Crystal record: Hf3TiSi2C6 (P31m)

Hf3TiSi2C6 was built from HfSiC2 (P3m1; itself made from SiC by substitution) by replacing 33.3% of the Si by Ti in an ordered pattern.

Structure relaxed by LDA in the program GPAW. Also run on that structure: r2SCAN (VASP). Relaxed separately: the machine-learned potential PET-OMAD-S.

Computing times, on virtual CPUs of a shared server
Method | k-points | One run
LDA (GPAW) | 7×7×7 | 5.4 min on 2 CPUs
r2SCAN (VASP) | 7×7×7 | not given
PET-OMAD-S | n/a | under 1 s on 1 CPU
One run is the wall time to compute the 12-atom cell from scratch, at fixed geometry with those k-points, plus any analysis of its bands, orbitals and charges, which differs between methods.

The formation energy's elemental references include diamond-cubic C.

The crystal is trigonal (P31m). Its primitive cell in POSCAR format:
Hf3TiSi2C6
1.0
0 0 4.7714
0 6.0776 0
-5.2633 -3.0388 0
C Ti Si Hf
6 1 2 3
Direct
0.926 0.3512 0.0178
0.926 0.6488 0.6667
0.926 0 0.3155
0.3937 0 0.6667
0.3724 0.3333 0.3333
0.3724 0.6667 0
0.971 0 0.6667
0.9872 0.3333 0.3333
0.9872 0.6667 0
0.4628 0.3384 0.0051
0.4628 0.6616 0.6667
0.4628 0 0.3283

Hf has 5 C at 2.06 to 2.56 Å; Ti has 4 C at 2.02 to 2.14 Å; Si has 4 C at 1.84 to 2.00 Å.

Property | Method and value
Band gap (eV) | LDA gives 0.52, r2SCAN gives 0.80
Formation energy (eV/atom) | LDA gives −0.166, PET-OMAD-S gives −0.155
Volume per atom (Å³) | LDA gives 12.72, PET-OMAD-S gives 13.01
Bulk modulus (GPa) | PET-OMAD-S gives 165
Harmonic-mean electron mass (m_e) | LDA gives 0.347
Harmonic-mean hole mass (m_e) | LDA gives 0.61

In LDA the gap is direct in this ordered cell.

At 0 K, PET-OMAD-S finds no imaginary vibration in a supercell of 24 atoms.